Relaxed structures: PdPt2AgO6

Biaxial strain was applied to PdPt2AgO6 in the (001) plane. Positive strain is tensile. Indices refer to the conventional cell of the ordered crystal (Cmmm). The atoms and the rest of the lattice relaxed, so that the only stress is the imposed one.

PdPt2AgO6 (Cmmm), relaxed in SOGGA (VASP):
{"group": "Cmmm", "cell": {"a": 7.168, "b": 10.245, "c": 3.116}, "sites": [["Ag", "2a", 0, 0, 0], ["O", "4j", 0, 0.1618, 0.5], ["O", "8p", 0.2038, 0.37, 0], ["Pd", "2b", 0, 0.5, 0], ["Pt", "4f", 0.25, 0.25, 0.5]]}

PdPt2AgO6 (Cmmm), relaxed in AM05 (SIESTA):
{"group": "Cmmm", "cell": {"a": 7.197, "b": 10.318, "c": 3.125}, "sites": [["Ag", "2a", 0, 0, 0], ["O", "4j", 0, 0.1641, 0.5], ["O", "8p", 0.2045, 0.3699, 0], ["Pd", "2b", 0, 0.5, 0], ["Pt", "4f", 0.25, 0.25, 0.5]]}

PdPt2AgO6 (Cmmm), +0.8% biaxial strain in the (001) plane, relaxed in r2SCAN (VASP):
{"group": "Cmmm", "cell": {"a": 7.287, "b": 10.425, "c": 3.111}, "sites": [["Ag", "2a", 0, 0, 0], ["O", "4j", 0, 0.1648, 0.5], ["O", "8p", 0.202, 0.3698, 0], ["Pd", "2b", 0, 0.5, 0], ["Pt", "4f", 0.25, 0.25, 0.5]]}

PdPt2AgO6 (Cmmm), +0.8% biaxial strain in the (001) plane, relaxed in PBEsol (VASP):
{"group": "Cmmm", "cell": {"a": 7.243, "b": 10.347, "c": 3.103}, "sites": [["Ag", "2a", 0, 0, 0], ["O", "4j", 0, 0.1635, 0.5], ["O", "8p", 0.2032, 0.3704, 0], ["Pd", "2b", 0, 0.5, 0], ["Pt", "4f", 0.25, 0.25, 0.5]]}

PdPt2AgO6 (Cmmm), +1.6% biaxial strain in the (001) plane, relaxed in r2SCAN (VASP):
{"group": "Cmmm", "cell": {"a": 7.345, "b": 10.508, "c": 3.088}, "sites": [["Ag", "2a", 0, 0, 0], ["O", "4j", 0, 0.1666, 0.5], ["O", "8p", 0.2017, 0.3703, 0], ["Pd", "2b", 0, 0.5, 0], ["Pt", "4f", 0.25, 0.25, 0.5]]}

PdPt2AgO6 (Cmmm), +1.6% biaxial strain in the (001) plane, relaxed in PBEsol (VASP):
{"group": "Cmmm", "cell": {"a": 7.301, "b": 10.429, "c": 3.078}, "sites": [["Ag", "2a", 0, 0, 0], ["O", "4j", 0, 0.1654, 0.5], ["O", "8p", 0.2029, 0.371, 0], ["Pd", "2b", 0, 0.5, 0], ["Pt", "4f", 0.25, 0.25, 0.5]]}

PdPt2AgO6 (Cmmm), +2.4% biaxial strain in the (001) plane, relaxed in r2SCAN (VASP):
{"group": "Cmmm", "cell": {"a": 7.402, "b": 10.591, "c": 3.065}, "sites": [["Ag", "2a", 0, 0, 0], ["O", "4j", 0, 0.1684, 0.5], ["O", "8p", 0.2014, 0.3707, 0], ["Pd", "2b", 0, 0.5, 0], ["Pt", "4f", 0.25, 0.25, 0.5]]}

PdPt2AgO6 (Cmmm), +2.4% biaxial strain in the (001) plane, relaxed in PBEsol (VASP):
{"group": "Cmmm", "cell": {"a": 7.358, "b": 10.511, "c": 3.055}, "sites": [["Ag", "2a", 0, 0, 0], ["O", "4j", 0, 0.1672, 0.5], ["O", "8p", 0.2026, 0.3714, 0], ["Pd", "2b", 0, 0.5, 0], ["Pt", "4f", 0.25, 0.25, 0.5]]}

PdPt2AgO6 (Cmmm), +2.4% biaxial strain in the (001) plane, relaxed in SOGGA (VASP):
{"group": "Cmmm", "cell": {"a": 7.34, "b": 10.49, "c": 3.042}, "sites": [["Ag", "2a", 0, 0, 0], ["O", "4j", 0, 0.1676, 0.5], ["O", "8p", 0.2029, 0.3717, 0], ["Pd", "2b", 0, 0.5, 0], ["Pt", "4f", 0.25, 0.25, 0.5]]}

PdPt2AgO6 (Cmmm), +2.4% biaxial strain in the (001) plane, relaxed in AM05 (SIESTA):
{"group": "Cmmm", "cell": {"a": 7.369, "b": 10.566, "c": 3.052}, "sites": [["Ag", "2a", 0, 0, 0], ["O", "4j", 0, 0.1702, 0.5], ["O", "8p", 0.2039, 0.3715, 0], ["Pd", "2b", 0, 0.5, 0], ["Pt", "4f", 0.25, 0.25, 0.5]]}

PdPt2AgO6 (Cmmm), +2.4% biaxial strain in the (001) plane, other dimensions held, relaxed in r2SCAN (VASP):
{"group": "Cmmm", "cell": {"a": 7.402, "b": 10.591, "c": 3.135}, "sites": [["Ag", "2a", 0, 0, 0], ["O", "4j", 0, 0.1669, 0.5], ["O", "8p", 0.2008, 0.3689, 0], ["Pd", "2b", 0, 0.5, 0], ["Pt", "4f", 0.25, 0.25, 0.5]]}

PdPt2AgO6 (Cmmm), +2.4% biaxial strain in the (001) plane, other dimensions held, relaxed in PBEsol (VASP):
{"group": "Cmmm", "cell": {"a": 7.358, "b": 10.511, "c": 3.128}, "sites": [["Ag", "2a", 0, 0, 0], ["O", "4j", 0, 0.1655, 0.5], ["O", "8p", 0.2019, 0.3694, 0], ["Pd", "2b", 0, 0.5, 0], ["Pt", "4f", 0.25, 0.25, 0.5]]}
